Relaxed structures: KNbO3

Biaxial strain was applied to KNbO3 in the (001) plane. Positive strain is tensile. The atoms and the rest of the lattice relaxed, so that the only stress is the imposed one.

KNbO3 (Amm2), relaxed in revTPSS (VASP):
{"group": "Amm2", "cell": {"a": 3.983, "b": 5.733, "c": 5.759}, "sites": [["K", "2a", 0, 0, 0.0043], ["Nb", "2b", 0.5, 0, 0.5197], ["O", "2a", 0, 0, 0.4826], ["O", "4e", 0.5, 0.2468, 0.7352]]}

KNbO3 (Amm2), -2.4% biaxial strain in the (001) plane, relaxed in r2SCAN (our DFT code):
{"group": "Amm2", "cell": {"a": 3.871, "b": 5.579, "c": 5.845}, "sites": [["K", "2a", 0, 0, 0.0064], ["Nb", "2b", 0.5, 0, 0.5219], ["O", "2a", 0, 0, 0.4762], ["O", "4e", 0.5, 0.2477, 0.7363]]}

KNbO3 (Amm2), -2.4% biaxial strain in the (001) plane, relaxed in PBEsol (our DFT code):
{"group": "Amm2", "cell": {"a": 3.867, "b": 5.548, "c": 5.811}, "sites": [["K", "2a", 0, 0, 0.006], ["Nb", "2b", 0.5, 0, 0.5196], ["O", "2a", 0, 0, 0.4766], ["O", "4e", 0.5, 0.2489, 0.7374]]}

KNbO3 (Amm2), -2.4% biaxial strain in the (001) plane, relaxed in revTPSS (VASP):
{"group": "Amm2", "cell": {"a": 3.888, "b": 5.595, "c": 5.863}, "sites": [["K", "2a", 0, 0, 0.0056], ["Nb", "2b", 0.5, 0, 0.5222], ["O", "2a", 0, 0, 0.4759], ["O", "4e", 0.5, 0.2482, 0.7366]]}

KNbO3 (Amm2), -2.4% biaxial strain in the (001) plane, relaxed in WC (SIESTA):
{"group": "Amm2", "cell": {"a": 3.882, "b": 5.547, "c": 5.806}, "sites": [["K", "2a", 0, 0, 0.0048], ["Nb", "2b", 0.5, 0, 0.5169], ["O", "2a", 0, 0, 0.4783], ["O", "4e", 0.5, 0.2497, 0.7385]]}

KNbO3 (Amm2), -1.2% biaxial strain in the (001) plane, relaxed in r2SCAN (our DFT code):
{"group": "Amm2", "cell": {"a": 3.918, "b": 5.647, "c": 5.79}, "sites": [["K", "2a", 0, 0, 0.0056], ["Nb", "2b", 0.5, 0, 0.5205], ["O", "2a", 0, 0, 0.4798], ["O", "4e", 0.5, 0.2472, 0.7355]]}

KNbO3 (Amm2), -1.2% biaxial strain in the (001) plane, relaxed in PBEsol (our DFT code):
{"group": "Amm2", "cell": {"a": 3.914, "b": 5.616, "c": 5.753}, "sites": [["K", "2a", 0, 0, 0.005], ["Nb", "2b", 0.5, 0, 0.5179], ["O", "2a", 0, 0, 0.4807], ["O", "4e", 0.5, 0.2485, 0.7367]]}

KNbO3 (Amm2), -1.2% biaxial strain in the (001) plane, relaxed in revTPSS (VASP):
{"group": "Amm2", "cell": {"a": 3.936, "b": 5.664, "c": 5.807}, "sites": [["K", "2a", 0, 0, 0.0048], ["Nb", "2b", 0.5, 0, 0.5206], ["O", "2a", 0, 0, 0.4798], ["O", "4e", 0.5, 0.2476, 0.7359]]}

KNbO3 (Amm2), -1.2% biaxial strain in the (001) plane, relaxed in WC (SIESTA):
{"group": "Amm2", "cell": {"a": 3.93, "b": 5.616, "c": 5.747}, "sites": [["K", "2a", 0, 0, 0.0034], ["Nb", "2b", 0.5, 0, 0.5149], ["O", "2a", 0, 0, 0.4825], ["O", "4e", 0.5, 0.2494, 0.7381]]}

KNbO3 (Amm2), +1.2% biaxial strain in the (001) plane, relaxed in r2SCAN (our DFT code):
{"group": "Amm2", "cell": {"a": 4.013, "b": 5.784, "c": 5.701}, "sites": [["K", "2a", 0, 0, 0.0049], ["Nb", "2b", 0.5, 0, 0.5195], ["O", "2a", 0, 0, 0.4846], ["O", "4e", 0.5, 0.2453, 0.734]]}

KNbO3 (Amm2), +1.2% biaxial strain in the (001) plane, relaxed in PBEsol (our DFT code):
{"group": "Amm2", "cell": {"a": 4.009, "b": 5.753, "c": 5.659}, "sites": [["K", "2a", 0, 0, 0.004], ["Nb", "2b", 0.5, 0, 0.5166], ["O", "2a", 0, 0, 0.4857], ["O", "4e", 0.5, 0.247, 0.7353]]}

KNbO3 (Amm2), +1.2% biaxial strain in the (001) plane, relaxed in revTPSS (VASP):
{"group": "Amm2", "cell": {"a": 4.031, "b": 5.802, "c": 5.718}, "sites": [["K", "2a", 0, 0, 0.004], ["Nb", "2b", 0.5, 0, 0.5194], ["O", "2a", 0, 0, 0.4848], ["O", "4e", 0.5, 0.2458, 0.7344]]}

KNbO3 (Amm2), +1.2% biaxial strain in the (001) plane, relaxed in WC (SIESTA):
{"group": "Amm2", "cell": {"a": 4.025, "b": 5.752, "c": 5.653}, "sites": [["K", "2a", 0, 0, 0.0026], ["Nb", "2b", 0.5, 0, 0.5135], ["O", "2a", 0, 0, 0.4872], ["O", "4e", 0.5, 0.2482, 0.7368]]}

KNbO3 (Amm2), +2.4% biaxial strain in the (001) plane, relaxed in r2SCAN (our DFT code):
{"group": "Amm2", "cell": {"a": 4.061, "b": 5.853, "c": 5.666}, "sites": [["K", "2a", 0, 0, 0.0048], ["Nb", "2b", 0.5, 0, 0.5197], ["O", "2a", 0, 0, 0.4861], ["O", "4e", 0.5, 0.244, 0.7332]]}

KNbO3 (Amm2), +2.4% biaxial strain in the (001) plane, relaxed in PBEsol (our DFT code):
{"group": "Amm2", "cell": {"a": 4.057, "b": 5.821, "c": 5.623}, "sites": [["K", "2a", 0, 0, 0.0039], ["Nb", "2b", 0.5, 0, 0.5168], ["O", "2a", 0, 0, 0.4872], ["O", "4e", 0.5, 0.2459, 0.7345]]}

KNbO3 (Amm2), +2.4% biaxial strain in the (001) plane, relaxed in revTPSS (VASP):
{"group": "Amm2", "cell": {"a": 4.079, "b": 5.871, "c": 5.682}, "sites": [["K", "2a", 0, 0, 0.0039], ["Nb", "2b", 0.5, 0, 0.5195], ["O", "2a", 0, 0, 0.4863], ["O", "4e", 0.5, 0.2444, 0.7337]]}

KNbO3 (Amm2), +2.4% biaxial strain in the (001) plane, relaxed in WC (SIESTA):
{"group": "Amm2", "cell": {"a": 4.073, "b": 5.82, "c": 5.616}, "sites": [["K", "2a", 0, 0, 0.0026], ["Nb", "2b", 0.5, 0, 0.5138], ["O", "2a", 0, 0, 0.4885], ["O", "4e", 0.5, 0.2473, 0.7361]]}

KNbO3 (Amm2), +2.4% biaxial strain in the (001) plane, other dimensions held, relaxed in r2SCAN (our DFT code):
{"group": "Amm2", "cell": {"a": 4.061, "b": 5.853, "c": 5.742}, "sites": [["K", "2a", 0, 0, 0.0063], ["Nb", "2b", 0.5, 0, 0.5219], ["O", "2a", 0, 0, 0.485], ["O", "4e", 0.5, 0.243, 0.7319]]}

KNbO3 (Amm2), +2.4% biaxial strain in the (001) plane, other dimensions held, relaxed in PBEsol (our DFT code):
{"group": "Amm2", "cell": {"a": 4.057, "b": 5.821, "c": 5.703}, "sites": [["K", "2a", 0, 0, 0.0056], ["Nb", "2b", 0.5, 0, 0.5194], ["O", "2a", 0, 0, 0.4858], ["O", "4e", 0.5, 0.2447, 0.7331]]}

KNbO3 (Amm2), +2.4% biaxial strain in the (001) plane, other dimensions held, relaxed in revTPSS (VASP):
{"group": "Amm2", "cell": {"a": 4.079, "b": 5.871, "c": 5.759}, "sites": [["K", "2a", 0, 0, 0.0052], ["Nb", "2b", 0.5, 0, 0.5216], ["O", "2a", 0, 0, 0.4853], ["O", "4e", 0.5, 0.2434, 0.7325]]}

KNbO3 (Amm2), +2.4% biaxial strain in the (001) plane, other dimensions held, relaxed in WC (SIESTA):
{"group": "Amm2", "cell": {"a": 4.073, "b": 5.82, "c": 5.698}, "sites": [["K", "2a", 0, 0, 0.0041], ["Nb", "2b", 0.5, 0, 0.5168], ["O", "2a", 0, 0, 0.487], ["O", "4e", 0.5, 0.2462, 0.7346]]}
